Computed properties of PbCdSn2SeS3 (Cm)

PbCdSn2SeS3 was built from PbCdSn2Se4 (C2/m; itself made from PbSnTe2 by substitution) by replacing 75% of the Se by S in an ordered pattern.

PBEsol: plane-wave DFT (VASP), gave the structure
PET-MAD-S 1.6: machine-learned potential, relaxed for itself
CAM-B3LYP: hybrid DFT (VASP), at the PBEsol geometry

Computing times, on virtual CPUs of a shared Intel Xeon server
Method | k-points | One run
PBEsol (VASP) | 6×6×3 | 2.9 min on 1 CPU
CAM-B3LYP (VASP) | 3×3×2 | 2.1 min on 12 CPUs
PET-MAD-S 1.6 | n/a | under 1 s on 1 CPU
One run is the wall time to compute the 8-atom cell from scratch, at fixed geometry with those k-points, plus any analysis of its bands, orbitals and charges, which differs between methods.

The CAM-B3LYP k-mesh misses a band edge, which was reached by a step of 0.59 eV along the PBEsol bands. Spin-orbit coupling is left out of the properties listed below, though the crystal holds Pb. The formation energy's elemental references include the S8 molecule. CAM-B3LYP is a long-range-corrected hybrid that was made for molecules, and leaves out a solid's screening. CAM-B3LYP typically makes a semiconductor's gap 2.5 eV too wide.

data_PbCdSn2SeS3
_symmetry_space_group_name_H-M 'Cm'
_symmetry_Int_Tables_number 8
_cell_length_a 13.404
_cell_length_b 4.073
_cell_length_c 7.145
_cell_angle_alpha 90
_cell_angle_beta 100.01
_cell_angle_gamma 90
loop_
_atom_site_label
_atom_site_fract_x
_atom_site_fract_y
_atom_site_fract_z
S1 0.6271 0 0.8571
S2 0.8808 0 0.6053
Se1 0.1175 0 0.3881
S3 0.376 0 0.1389
Cd1 0.4949 0 0.5067
Sn1 0.2488 0 0.753
Sn2 0.756 0 0.2561
Pb1 0.999 0 0.9948

At 0 K, PBEsol finds no imaginary vibration at the zone centre, though PET-MAD-S 1.6 finds a vibration that is very soft or unstable.

Property | Method and value
Band gap (eV) | PBEsol gives 0.29, CAM-B3LYP gives 3.07
Formation energy (eV/atom) | PBEsol gives −0.477, PET-MAD-S 1.6 gives −0.556
Volume per atom (Å³) | PBEsol gives 24.01, PET-MAD-S 1.6 gives 25.01
Bulk modulus (GPa) | PBEsol gives 59, PET-MAD-S 1.6 gives 43